Relaxed structures: BaPdInSn2

Films of BaPdInSn2 with (100) faces were cut to different thicknesses. Each has the bulk's composition, and bare surfaces. Indices refer to the conventional cell of the ordered crystal (I4mm). The in-plane lattice was held at the bulk's, and all atoms relaxed.

BaPdInSn2 (I4mm), relaxed in PBEsol:
{"group": "I4mm", "cell": {"a": 4.846, "c": 11.242}, "sites": [["Ba", "2a", 0, 0, 0.9998], ["In", "2a", 0, 0, 0.4124], ["Pd", "2a", 0, 0, 0.6477], ["Sn", "4b", 0, 0.5, 0.2481]]}

The (100) surface of BaPdInSn2 (I4mm), 4.8 Å film, relaxed in r2SCAN:
10
Lattice="11.3473 0 0 0 4.9011 0 0 0 15.4236" pbc="T T F"
Sn 8.573 0 6.013
In 10.475 2.451 6.305
Ba 5.54 2.451 6.464
Sn 2.749 0 6.87
Pd 1.669 2.451 7.107
Pd 7.343 0 8.317
Sn 8.422 2.451 8.553
Ba 11.214 0 8.959
In 4.801 0 9.119
Sn 2.9 2.451 9.411

The (100) surface of BaPdInSn2 (I4mm), 4.8 Å film, relaxed in PBEsol:
10
Lattice="11.2416 0 0 0 4.846 0 0 0 15.4236" pbc="T T F"
Sn 8.492 0 5.987
In 10.377 2.423 6.29
Ba 5.483 2.423 6.533
Sn 2.735 0 6.889
Pd 1.649 2.423 7.136
Pd 7.27 0 8.287
Sn 8.355 2.423 8.534
Ba 11.104 0 8.891
In 4.756 0 9.133
Sn 2.871 2.423 9.436

The (100) surface of BaPdInSn2 (I4mm), 7.3 Å film, relaxed in r2SCAN:
15
Lattice="11.3473 0 0 0 4.9011 0 0 0 17.8472" pbc="T T F"
Sn 8.409 0 6.375
Ba 5.731 2.451 6.393
In 10.262 2.451 6.413
Sn 2.706 0 6.527
Pd 1.622 2.451 6.771
In 4.804 0 8.924
Pd 7.455 0 8.924
Ba 11.33 0 8.924
Sn 3.093 2.451 8.924
Sn 8.551 2.451 8.924
Pd 1.622 2.451 11.076
Sn 2.706 0 11.32
In 10.262 2.451 11.434
Sn 8.409 0 11.472
Ba 5.731 2.451 11.454

The (100) surface of BaPdInSn2 (I4mm), 7.3 Å film, relaxed in PBEsol:
15
Lattice="11.2416 0 0 0 4.846 0 0 0 17.8472" pbc="T T F"
Sn 8.322 0 6.395
In 10.167 2.423 6.427
Ba 5.687 2.423 6.456
Sn 2.685 0 6.558
Pd 1.597 2.423 6.775
In 4.765 0 8.924
Pd 7.388 0 8.924
Ba 11.222 0 8.924
Sn 3.056 2.423 8.924
Sn 8.482 2.423 8.924
Pd 1.597 2.423 11.072
Sn 2.685 0 11.289
Ba 5.687 2.423 11.391
In 10.167 2.423 11.42
Sn 8.322 0 11.452

The (100) surface of BaPdInSn2 (I4mm), 9.7 Å film, relaxed in r2SCAN:
20
Lattice="11.3473 0 0 0 4.9011 0 0 0 20.2707" pbc="T T F"
In 10.282 2.451 6.343
Sn 8.466 0 6.398
Ba 5.698 2.451 6.445
Sn 2.717 0 6.494
Pd 1.617 2.451 6.709
Ba 0.022 0 8.882
In 4.715 0 8.894
Pd 7.395 0 8.921
Sn 8.489 2.451 8.867
Sn 2.938 2.451 8.952
Sn 8.612 0 11.319
Pd 1.721 2.451 11.35
Sn 2.815 0 11.403
Ba 5.695 2.451 11.389
In 10.389 2.451 11.376
Pd 7.291 0 13.562
Ba 0.024 0 13.826
Sn 8.39 2.451 13.777
In 4.609 0 13.928
Sn 2.793 2.451 13.873

The (100) surface of BaPdInSn2 (I4mm), 9.7 Å film, relaxed in PBEsol:
20
Lattice="11.2416 0 0 0 4.846 0 0 0 20.2707" pbc="T T F"
Sn 8.381 0 6.423
In 10.192 2.423 6.381
Sn 2.701 0 6.526
Ba 5.639 2.423 6.517
Pd 1.605 2.423 6.731
Ba 0.018 0 8.89
In 4.673 0 8.914
Pd 7.32 0 8.916
Sn 8.418 2.423 8.885
Sn 2.903 2.423 8.978
Sn 8.524 0 11.293
Sn 2.797 0 11.385
Pd 1.699 2.423 11.355
Ba 5.639 2.423 11.381
In 10.294 2.423 11.356
Pd 7.226 0 13.539
Sn 8.322 2.423 13.745
Ba 0.018 0 13.754
Sn 2.76 2.423 13.848
In 4.571 0 13.89
